Relaxed structures: Sn3ZnO4

Sheets with different numbers of (001) layers were taken from layered Sn3ZnO4, stacked as in the bulk. Indices refer to the conventional cell of the ordered crystal (Amm2). Each sheet stands free in vacuum, and its atoms and in-plane lattice relaxed.

Sn3ZnO4 (Amm2), relaxed in HSE06+D3 (VASP):
{"group": "Amm2", "cell": {"a": 3.826, "b": 7.537, "c": 19.373}, "sites": [["O", "2b", 0.5, 0, 0.2544], ["O", "2b", 0.5, 0, 0.51], ["O", "2b", 0.5, 0, 0.7556], ["O", "2b", 0.5, 0, 0.9953], ["O", "4d", 0, 0.242, 0.5026], ["O", "4d", 0, 0.2434, 0.7531], ["Sn", "2a", 0, 0, 0.5669], ["Sn", "2a", 0, 0, 0.8141], ["Sn", "4e", 0.5, 0.2393, 0.4451], ["Sn", "4e", 0.5, 0.2471, 0.6962], ["Zn", "2a", 0, 0, 0.0261], ["Zn", "2a", 0, 0, 0.2836]]}

Sn3ZnO4 (Amm2), relaxed in rVV10 (our DFT code):
{"group": "Amm2", "cell": {"a": 3.942, "b": 7.679, "c": 19.464}, "sites": [["O", "2b", 0.5, 0, 0.2565], ["O", "2b", 0.5, 0, 0.5095], ["O", "2b", 0.5, 0, 0.7559], ["O", "2b", 0.5, 0, 0.9978], ["O", "4d", 0, 0.2446, 0.5021], ["O", "4d", 0, 0.2467, 0.7527], ["Sn", "2a", 0, 0, 0.5669], ["Sn", "2a", 0, 0, 0.8147], ["Sn", "4e", 0.5, 0.2406, 0.4442], ["Sn", "4e", 0.5, 0.2484, 0.6955], ["Zn", "2a", 0, 0, 0.0264], ["Zn", "2a", 0, 0, 0.2833]]}

A sheet of Sn3ZnO4 (Amm2), 1 layer, relaxed in HSE06+D3 (VASP):
8
Lattice="7.3196 0 0 0 3.9693 0 0 0 15.3186" pbc="T T F"
Sn 1.925 1.985 6.519
Sn 5.395 1.985 6.519
O 1.915 0 7.588
O 5.405 0 7.588
O 0 1.985 7.614
O 3.66 1.985 7.853
Zn 0 0 8.044
Sn 3.66 0 8.89

A sheet of Sn3ZnO4 (Amm2), 1 layer, relaxed in rVV10 (our DFT code):
8
Lattice="7.4468 0 0 0 4.0543 0 0 0 15.3186" pbc="T T F"
Sn 1.951 2.027 6.498
Sn 5.496 2.027 6.498
O 1.928 0 7.582
O 5.518 0 7.582
O 0 2.027 7.624
O 3.723 2.027 7.858
Zn 0 0 8.056
Sn 3.723 0 8.915

A sheet of Sn3ZnO4 (Amm2), 1 layer, relaxed in r2SCAN+D3(BJ) (our DFT code):
8
Lattice="7.276 0 0 0 3.9687 0 0 0 15.3186" pbc="T T F"
Sn 1.904 1.984 6.516
Sn 5.372 1.984 6.516
O 1.898 0 7.577
O 5.378 0 7.577
O 0 1.984 7.647
O 3.638 1.984 7.848
Zn 0 0 8.045
Sn 3.638 0 8.886

A sheet of Sn3ZnO4 (Amm2), 2 layers, relaxed in HSE06+D3 (VASP):
16
Lattice="7.3806 0 0 0 3.9252 0 0 0 20.2263" pbc="T T F"
Sn 1.928 1.963 6.496
Sn 5.453 1.963 6.496
O 0 1.963 7.548
O 1.923 0 7.591
O 5.458 0 7.591
O 3.69 1.963 7.818
Zn 0 0 8.087
Sn 3.69 0 8.843
Sn 1.727 1.963 11.378
Sn 5.653 1.963 11.378
O 3.69 1.963 12.373
O 1.753 0 12.466
O 5.627 0 12.466
O 0 1.963 12.742
Zn 3.69 0 12.822
Sn 0 0 13.778

A sheet of Sn3ZnO4 (Amm2), 2 layers, relaxed in rVV10 (our DFT code):
16
Lattice="7.4875 0 0 0 4.0342 0 0 0 20.2263" pbc="T T F"
Sn 1.937 2.017 6.468
Sn 5.551 2.017 6.468
O 1.927 0 7.559
O 5.561 0 7.559
O 0 2.017 7.6
O 3.744 2.017 7.795
Zn 0 0 8.1
Sn 3.744 0 8.845
Sn 1.761 2.017 11.365
Sn 5.727 2.017 11.365
O 3.744 2.017 12.415
O 1.798 0 12.459
O 5.69 0 12.459
O 0 2.017 12.753
Zn 3.744 0 12.861
Sn 0 0 13.802

A sheet of Sn3ZnO4 (Amm2), 2 layers, relaxed in r2SCAN+D3(BJ) (our DFT code):
16
Lattice="7.3594 0 0 0 3.9214 0 0 0 20.2263" pbc="T T F"
Sn 1.907 1.961 6.545
Sn 5.453 1.961 6.545
O 1.906 0 7.637
O 5.454 0 7.637
O 0 1.961 7.631
O 3.68 1.961 7.853
Zn 0 0 8.154
Sn 3.68 0 8.882
Sn 1.72 1.961 11.326
Sn 5.64 1.961 11.326
O 3.68 1.961 12.331
O 1.751 0 12.412
O 5.608 0 12.412
O 0 1.961 12.697
Zn 3.68 0 12.755
Sn 0 0 13.731

A sheet of Sn3ZnO4 (Amm2), 3 layers, relaxed in HSE06+D3 (VASP):
24
Lattice="7.4672 0 0 0 3.8791 0 0 0 25.0472" pbc="T T F"
Sn 1.95 1.94 6.47
Sn 5.518 1.94 6.47
O 0 1.94 7.494
O 1.938 0 7.591
O 5.529 0 7.591
O 3.734 1.94 7.772
Zn 0 0 8.063
Sn 3.734 0 8.821
Sn 1.777 1.94 11.354
Sn 5.69 1.94 11.354
O 3.734 1.94 12.35
O 1.792 0 12.466
O 5.676 0 12.466
O 0 1.94 12.669
Zn 3.734 0 12.883
Sn 0 0 13.714
Sn 1.827 1.94 16.285
Sn 5.641 1.94 16.285
O 1.803 0 17.378
O 5.664 0 17.378
O 0 1.94 17.476
O 3.734 1.94 17.488
Zn 3.734 0 17.901
Sn 0 0 18.594

A sheet of Sn3ZnO4 (Amm2), 3 layers, relaxed in rVV10 (our DFT code):
24
Lattice="7.6028 0 0 0 3.982 0 0 0 25.0472" pbc="T T F"
Sn 1.965 1.991 6.447
Sn 5.638 1.991 6.447
O 0 1.991 7.545
O 1.947 0 7.57
O 5.656 0 7.57
O 3.801 1.991 7.745
Zn 0 0 8.08
Sn 3.801 0 8.826
Sn 1.823 1.991 11.339
Sn 5.779 1.991 11.339
O 3.801 1.991 12.405
O 1.849 0 12.458
O 5.754 0 12.458
O 0 1.991 12.653
Zn 3.801 0 12.922
Sn 0 0 13.729
Sn 1.866 1.991 16.267
Sn 5.737 1.991 16.267
O 1.859 0 17.375
O 5.744 0 17.375
O 0 1.991 17.493
O 3.801 1.991 17.482
Zn 3.801 0 17.902
Sn 0 0 18.622

A sheet of Sn3ZnO4 (Amm2), 3 layers, relaxed in r2SCAN+D3(BJ) (our DFT code):
24
Lattice="7.4547 0 0 0 3.8721 0 0 0 25.0472" pbc="T T F"
Sn 1.929 1.936 6.573
Sn 5.525 1.936 6.573
O 0 1.936 7.632
O 1.922 0 7.693
O 5.532 0 7.693
O 3.727 1.936 7.855
Zn 0 0 8.185
Sn 3.727 0 8.911
Sn 1.779 1.936 11.354
Sn 5.676 1.936 11.354
O 3.727 1.936 12.362
O 1.796 0 12.467
O 5.658 0 12.467
O 0 1.936 12.665
Zn 3.727 0 12.89
Sn 0 0 13.71
Sn 1.844 1.936 16.176
Sn 5.611 1.936 16.176
O 1.813 0 17.265
O 5.642 0 17.265
O 0 1.936 17.347
O 3.727 1.936 17.425
Zn 3.727 0 17.805
Sn 0 0 18.471
